Relaxed structures: MgZnSe2

The Mg and Zn atoms of MgZnSe2 were arranged in different patterns on the sites that they share. All patterns used one cell of 16 atoms with 8 of these sites, and the atoms and the lattice relaxed.

MgZnSe2 (Fdd2), relaxed in HSE06 (VASP):
{"group": "Fdd2", "cell": {"a": 8.249, "b": 8.251, "c": 11.601}, "sites": [["Mg", "8a", 0, 0, 0.25], ["Se", "16b", 0.0068, 0.2432, 0.875], ["Zn", "8a", 0, 0, 0.75]]}

MgZnSe2 (started in Fdd2), relaxed in PBEsol (VASP) (doubtful: it relaxed to a cell whose proportions differ from the given one's by over 8%):
{"group": "I-42d", "cell": {"a": 5.807, "c": 11.503}, "sites": [["Mg", "4b", 0, 0, 0.5], ["Se", "8d", 0.2327, 0.75, 0.125], ["Zn", "4a", 0, 0, 0]]}

MgZnSe2 (Fdd2), relaxed in r2SCAN (VASP):
{"group": "Fdd2", "cell": {"a": 8.224, "b": 8.224, "c": 11.561}, "sites": [["Mg", "8a", 0, 0, 0.9999], ["Se", "16b", 0.0075, 0.2426, 0.625], ["Zn", "8a", 0, 0, 0.5001]]}

MgZnSe2 (Pmm2), relaxed in HSE06 (VASP):
{"group": "Pmm2", "cell": {"a": 4.11, "b": 4.111, "c": 5.842}, "sites": [["Mg", "1d", 0.5, 0.5, 0.5], ["Se", "1b", 0, 0.5, 0.7611], ["Se", "1c", 0.5, 0, 0.2389], ["Zn", "1a", 0, 0, 0]]}

MgZnSe2 (Pmm2), relaxed in PBEsol (VASP) (doubtful: it relaxed to a cell whose proportions differ from the given one's by over 8%):
{"group": "Pmm2", "cell": {"a": 4.08, "b": 4.081, "c": 5.825}, "sites": [["Mg", "1d", 0.5, 0.5, 0.5], ["Se", "1b", 0, 0.5, 0.7642], ["Se", "1c", 0.5, 0, 0.2358], ["Zn", "1a", 0, 0, 0]]}

MgZnSe2 (Pmm2), relaxed in r2SCAN (VASP):
{"group": "Pmm2", "cell": {"a": 4.093, "b": 4.095, "c": 5.832}, "sites": [["Mg", "1d", 0.5, 0.5, 0.5], ["Se", "1b", 0, 0.5, 0.7623], ["Se", "1c", 0.5, 0, 0.238], ["Zn", "1a", 0, 0, 0.9998]]}

MgZnSe2 (Aem2), relaxed in PBEsol (VASP) (doubtful: it relaxed to a cell whose proportions differ from the given one's by over 8%):
{"group": "Aem2", "cell": {"a": 8.214, "b": 8.184, "c": 11.537}, "sites": [["Mg", "4a", 0, 0, 0.4992], ["Mg", "4c", 0.2569, 0.25, 0.2503], ["Se", "4c", 0.0083, 0.25, 0.8675], ["Se", "4c", 0.491, 0.25, 0.8819], ["Se", "8d", 0.2583, 0.0086, 0.6249], ["Zn", "4b", 0.5, 0, 0.0011], ["Zn", "4c", 0.2567, 0.25, 0.7502]]}

MgZnSe2 (Aem2), relaxed in r2SCAN (VASP):
{"group": "Aem2", "cell": {"a": 8.224, "b": 8.208, "c": 11.58}, "sites": [["Mg", "4a", 0, 0, 0.499], ["Mg", "4c", 0.2554, 0.25, 0.2503], ["Se", "4c", 0.0079, 0.25, 0.8685], ["Se", "4c", 0.4928, 0.25, 0.8812], ["Se", "8d", 0.2572, 0.0074, 0.625], ["Zn", "4b", 0.5, 0, 0.0012], ["Zn", "4c", 0.257, 0.25, 0.7499]]}

MgZnSe2 (Pmn21), relaxed in HSE06 (VASP):
{"group": "Pmn2_1", "cell": {"a": 4.109, "b": 8.252, "c": 5.819}, "sites": [["Mg", "2a", 0, 0.8695, 0.9985], ["Se", "2a", 0, 0.131, 0.2381], ["Se", "2a", 0, 0.618, 0.2609], ["Zn", "2a", 0, 0.3802, 0.0024]]}
